Relaxed structures: MgZnSSe

In MgZnSSe, a fraction x of the Zn atoms was replaced by Cd. Every composition used one cell of 12 atoms with 3 of these sites, and the atoms and the lattice relaxed.

MgZnSSe (Cm), relaxed in HSE06 (VASP):
{"group": "Cm", "cell": {"a": 14.813, "b": 4.019, "c": 9.57, "beta": 105.03}, "sites": [["Mg", "2a", 0.1055, 0, 0.223], ["Mg", "2a", 0.2727, 0.5, 0.5662], ["Mg", "2a", 0.3919, 0, 0.2728], ["S", "2a", 0.0126, 0.5, 0.1432], ["S", "2a", 0.1775, 0, 0.4874], ["S", "2a", 0.3519, 0.5, 0.8266], ["Se", "2a", 0.0707, 0.5, 0.7641], ["Se", "2a", 0.2345, 0, 0.0886], ["Se", "2a", 0.4047, 0.5, 0.4372], ["Zn", "2a", 0.0588, 0, 0.6111], ["Zn", "2a", 0.2268, 0.5, 0.9386], ["Zn", "2a", 0.4425, 0, 0.8912]]}

MgZnSSe (Cm), relaxed in PBEsol (VASP):
{"group": "Cm", "cell": {"a": 14.706, "b": 3.991, "c": 9.52, "beta": 104.97}, "sites": [["Mg", "2a", 0.1051, 0, 0.2227], ["Mg", "2a", 0.2724, 0.5, 0.5684], ["Mg", "2a", 0.3915, 0, 0.2723], ["S", "2a", 0.0119, 0.5, 0.1405], ["S", "2a", 0.1765, 0, 0.4879], ["S", "2a", 0.3533, 0.5, 0.8289], ["Se", "2a", 0.0711, 0.5, 0.7643], ["Se", "2a", 0.2339, 0, 0.0859], ["Se", "2a", 0.4052, 0.5, 0.4392], ["Zn", "2a", 0.0589, 0, 0.6118], ["Zn", "2a", 0.2274, 0.5, 0.9376], ["Zn", "2a", 0.4429, 0, 0.8905]]}

Mg3Zn2CdS3Se3 (Cm), relaxed in HSE06 (VASP):
{"group": "Cm", "cell": {"a": 15.07, "b": 4.062, "c": 9.671, "beta": 105.07}, "sites": [["Cd", "2a", 0.2273, 0.5, 0.9393], ["Mg", "2a", 0.1011, 0, 0.228], ["Mg", "2a", 0.2739, 0.5, 0.5616], ["Mg", "2a", 0.3937, 0, 0.275], ["S", "2a", 0.0106, 0.5, 0.1415], ["S", "2a", 0.1777, 0, 0.4901], ["S", "2a", 0.3583, 0.5, 0.8188], ["Se", "2a", 0.065, 0.5, 0.7543], ["Se", "2a", 0.2343, 0, 0.1106], ["Se", "2a", 0.406, 0.5, 0.4352], ["Zn", "2a", 0.0576, 0, 0.6072], ["Zn", "2a", 0.4444, 0, 0.8884]]}

Mg3Zn2CdS3Se3 (Cm), relaxed in PBEsol (VASP):
{"group": "Cm", "cell": {"a": 14.987, "b": 4.035, "c": 9.607, "beta": 104.97}, "sites": [["Cd", "2a", 0.228, 0.5, 0.9382], ["Mg", "2a", 0.0999, 0, 0.2279], ["Mg", "2a", 0.2737, 0.5, 0.563], ["Mg", "2a", 0.3935, 0, 0.2743], ["S", "2a", 0.0097, 0.5, 0.1384], ["S", "2a", 0.1767, 0, 0.4908], ["S", "2a", 0.36, 0.5, 0.8203], ["Se", "2a", 0.0653, 0.5, 0.7545], ["Se", "2a", 0.2336, 0, 0.1094], ["Se", "2a", 0.4069, 0.5, 0.4372], ["Zn", "2a", 0.058, 0, 0.6082], ["Zn", "2a", 0.4447, 0, 0.8878]]}

Mg3Zn2CdS3Se3 (Cm), relaxed in r2SCAN (VASP):
{"group": "Cm", "cell": {"a": 15.043, "b": 4.05, "c": 9.649, "beta": 105.15}, "sites": [["Cd", "2a", 0.2278, 0.5, 0.9385], ["Mg", "2a", 0.1006, 0, 0.2278], ["Mg", "2a", 0.274, 0.5, 0.5618], ["Mg", "2a", 0.3935, 0, 0.2749], ["S", "2a", 0.0099, 0.5, 0.1404], ["S", "2a", 0.1771, 0, 0.4907], ["S", "2a", 0.3594, 0.5, 0.819], ["Se", "2a", 0.0648, 0.5, 0.7541], ["Se", "2a", 0.2339, 0, 0.1108], ["Se", "2a", 0.4063, 0.5, 0.4359], ["Zn", "2a", 0.0578, 0, 0.6077], ["Zn", "2a", 0.4449, 0, 0.8882]]}

Mg3ZnCd2S3Se3 (Cm), relaxed in HSE06 (VASP):
{"group": "Cm", "cell": {"a": 15.228, "b": 4.128, "c": 9.8, "beta": 105.03}, "sites": [["Cd", "2a", 0.0601, 0, 0.6056], ["Cd", "2a", 0.4386, 0, 0.8971], ["Mg", "2a", 0.1097, 0, 0.2234], ["Mg", "2a", 0.2725, 0.5, 0.5591], ["Mg", "2a", 0.3908, 0, 0.2725], ["S", "2a", 0.018, 0.5, 0.1622], ["S", "2a", 0.186, 0, 0.4784], ["S", "2a", 0.3388, 0.5, 0.8179], ["Se", "2a", 0.0751, 0.5, 0.7751], ["Se", "2a", 0.2363, 0, 0.0884], ["Se", "2a", 0.3984, 0.5, 0.4268], ["Zn", "2a", 0.2257, 0.5, 0.9435]]}

Mg3ZnCd2S3Se3 (Cm), relaxed in PBEsol (VASP):
{"group": "Cm", "cell": {"a": 15.133, "b": 4.107, "c": 9.745, "beta": 105.07}, "sites": [["Cd", "2a", 0.0601, 0, 0.6055], ["Cd", "2a", 0.4391, 0, 0.8968], ["Mg", "2a", 0.1095, 0, 0.2223], ["Mg", "2a", 0.272, 0.5, 0.5614], ["Mg", "2a", 0.3905, 0, 0.2721], ["S", "2a", 0.0178, 0.5, 0.1608], ["S", "2a", 0.1855, 0, 0.4786], ["S", "2a", 0.3397, 0.5, 0.8205], ["Se", "2a", 0.0757, 0.5, 0.7752], ["Se", "2a", 0.2358, 0, 0.0857], ["Se", "2a", 0.3981, 0.5, 0.4281], ["Zn", "2a", 0.2262, 0.5, 0.9431]]}

Mg3ZnCd2S3Se3 (Cm), relaxed in r2SCAN (VASP):
{"group": "Cm", "cell": {"a": 15.216, "b": 4.118, "c": 9.786, "beta": 105.05}, "sites": [["Cd", "2a", 0.0602, 0, 0.6058], ["Cd", "2a", 0.4383, 0, 0.8972], ["Mg", "2a", 0.11, 0, 0.2225], ["Mg", "2a", 0.2723, 0.5, 0.559], ["Mg", "2a", 0.391, 0, 0.2726], ["S", "2a", 0.0182, 0.5, 0.1625], ["S", "2a", 0.1858, 0, 0.4779], ["S", "2a", 0.338, 0.5, 0.8179], ["Se", "2a", 0.0755, 0.5, 0.7764], ["Se", "2a", 0.2366, 0, 0.0876], ["Se", "2a", 0.3982, 0.5, 0.4272], ["Zn", "2a", 0.2259, 0.5, 0.9434]]}

MgCdSSe (Cm), relaxed in HSE06 (VASP):
{"group": "Cm", "cell": {"a": 15.424, "b": 4.187, "c": 9.929, "beta": 105.19}, "sites": [["Cd", "2a", 0.0589, 0, 0.6013], ["Cd", "2a", 0.2262, 0.5, 0.9452], ["Cd", "2a", 0.4404, 0, 0.8953], ["Mg", "2a", 0.1062, 0, 0.2292], ["Mg", "2a", 0.2737, 0.5, 0.5554], ["Mg", "2a", 0.3925, 0, 0.2755], ["S", "2a", 0.0163, 0.5, 0.161], ["S", "2a", 0.1862, 0, 0.481], ["S", "2a", 0.3457, 0.5, 0.8106], ["Se", "2a", 0.069, 0.5, 0.7633], ["Se", "2a", 0.2359, 0, 0.1079], ["Se", "2a", 0.3988, 0.5, 0.4242]]}

MgCdSSe (Cm), relaxed in PBEsol (VASP):
{"group": "Cm", "cell": {"a": 15.336, "b": 4.17, "c": 9.862, "beta": 105.21}, "sites": [["Cd", "2a", 0.059, 0, 0.6014], ["Cd", "2a", 0.2266, 0.5, 0.9447], ["Cd", "2a", 0.4408, 0, 0.8953], ["Mg", "2a", 0.1055, 0, 0.2284], ["Mg", "2a", 0.2733, 0.5, 0.5571], ["Mg", "2a", 0.3926, 0, 0.275], ["S", "2a", 0.0162, 0.5, 0.1595], ["S", "2a", 0.1859, 0, 0.4814], ["S", "2a", 0.3469, 0.5, 0.8126], ["Se", "2a", 0.0692, 0.5, 0.7632], ["Se", "2a", 0.2354, 0, 0.1064], ["Se", "2a", 0.3987, 0.5, 0.4251]]}

MgCdSSe (Cm), relaxed in r2SCAN (VASP):
{"group": "Cm", "cell": {"a": 15.411, "b": 4.182, "c": 9.923, "beta": 105.24}, "sites": [["Cd", "2a", 0.059, 0, 0.6012], ["Cd", "2a", 0.2263, 0.5, 0.9448], ["Cd", "2a", 0.4403, 0, 0.896], ["Mg", "2a", 0.1064, 0, 0.2288], ["Mg", "2a", 0.2737, 0.5, 0.5552], ["Mg", "2a", 0.3927, 0, 0.2757], ["S", "2a", 0.0165, 0.5, 0.1616], ["S", "2a", 0.1862, 0, 0.4808], ["S", "2a", 0.3456, 0.5, 0.81], ["Se", "2a", 0.0687, 0.5, 0.7637], ["Se", "2a", 0.236, 0, 0.108], ["Se", "2a", 0.3986, 0.5, 0.4241]]}
